Computed properties of Cu3Si4 (I4/mmm)

This crystal was built from Mn3Si4 (I4/mmm) by replacing Mn by Cu.

We optimised the atoms and lattice with plane-wave r2SCAN, keeping the symmetry. For comparison we relaxed it with PBEsol and the machine-learned potential PET-OMat-S.

Computing times, on virtual CPUs of a shared Intel Xeon server
Method | k-points | One run
r2SCAN | 14×14×14 | 3 min on 1 CPU
PBEsol | 14×14×14 | 2 min on 1 CPU
r2SCAN (second run) | 14×14×14 | 98 s on 1 CPU
PET-OMat-S | n/a | under 1 s on 1 CPU
One run is the wall time to compute the 7-atom cell from scratch, at fixed geometry with those k-points, plus any analysis of its bands, orbitals and charges, which differs between methods.

The cell's proportions changed by 25% as it relaxed. A machine-learned potential finds that this structure, once disturbed, distorts and gains at least 88 meV per atom. The density of states is a broadened average over interpolated bands, and can be 20% or more from the value at the Fermi level itself.

data_Cu3Si4
_symmetry_space_group_name_H-M 'I4/mmm'
_symmetry_Int_Tables_number 139
_cell_length_a 3.348
_cell_length_b 3.348
_cell_length_c 16.85
_cell_angle_alpha 90
_cell_angle_beta 90
_cell_angle_gamma 90
loop_
_atom_site_label
_atom_site_fract_x
_atom_site_fract_y
_atom_site_fract_z
Si1 0 0 0.2822
Si2 0 0 0.4273
Cu1 0 0 0
Cu2 0 0 0.1431

Formation energy (eV/atom): r2SCAN gives 0.381, PBEsol gives 0.219, PET-OMat-S gives 0.281
Volume per atom (Å³): r2SCAN gives 13.49, PBEsol gives 13.28, PET-OMat-S gives 13.66
Density of states at E_F (states/eV per atom): r2SCAN gives 0.35, PBEsol gives 0.38
Highest phonon at Γ (cm⁻¹): r2SCAN gives 394, PBEsol gives 396, PET-OMat-S gives 359

It has no band gap in r2SCAN.

At 0 K, r2SCAN finds no imaginary vibration at the zone centre, though PBEsol finds it unstable against strain. In r2SCAN it is unstable against its elements.